Relaxed structures: Al3GaP4

A uniaxial stress strained Al3GaP4 along [001]. Positive strain is tensile. The atoms and the rest of the lattice relaxed, so that the only stress is the imposed one.

Al3GaP4 (P-43m), -1.5% uniaxial strain along [001], relaxed in PBEsol:
{"group": "P-42m", "cell": {"a": 5.491, "c": 5.382}, "sites": [["Al", "1a", 0, 0, 0], ["Al", "2f", 0, 0.5, 0.5], ["Ga", "1d", 0.5, 0.5, 0], ["P", "4n", 0.2502, 0.2502, 0.25]]}

Al3GaP4 (P-43m), -0.75% uniaxial strain along [001], relaxed in PBEsol:
{"group": "P-42m", "cell": {"a": 5.477, "c": 5.423}, "sites": [["Al", "1a", 0, 0, 0], ["Al", "2f", 0, 0.5, 0.5], ["Ga", "1d", 0.5, 0.5, 0], ["P", "4n", 0.2501, 0.2501, 0.25]]}

Al3GaP4 (P-43m), +0.75% uniaxial strain along [001], relaxed in PBEsol:
{"group": "P-42m", "cell": {"a": 5.45, "c": 5.504}, "sites": [["Al", "1a", 0, 0, 0], ["Al", "2f", 0, 0.5, 0.5], ["Ga", "1d", 0.5, 0.5, 0], ["P", "4n", 0.2501, 0.2501, 0.2499]]}

Al3GaP4 (P-43m), +1.5% uniaxial strain along [001], relaxed in PBEsol:
{"group": "P-42m", "cell": {"a": 5.437, "c": 5.545}, "sites": [["Al", "1a", 0, 0, 0], ["Al", "2f", 0, 0.5, 0.5], ["Ga", "1d", 0.5, 0.5, 0], ["P", "4n", 0.25, 0.25, 0.2498]]}

Al3GaP4 (P-43m), +1.5% uniaxial strain along [001], other dimensions held, relaxed in PBEsol:
{"group": "P-42m", "cell": {"a": 5.464, "c": 5.545}, "sites": [["Al", "1a", 0, 0, 0], ["Al", "2f", 0, 0.5, 0.5], ["Ga", "1d", 0.5, 0.5, 0], ["P", "4n", 0.25, 0.25, 0.2499]]}
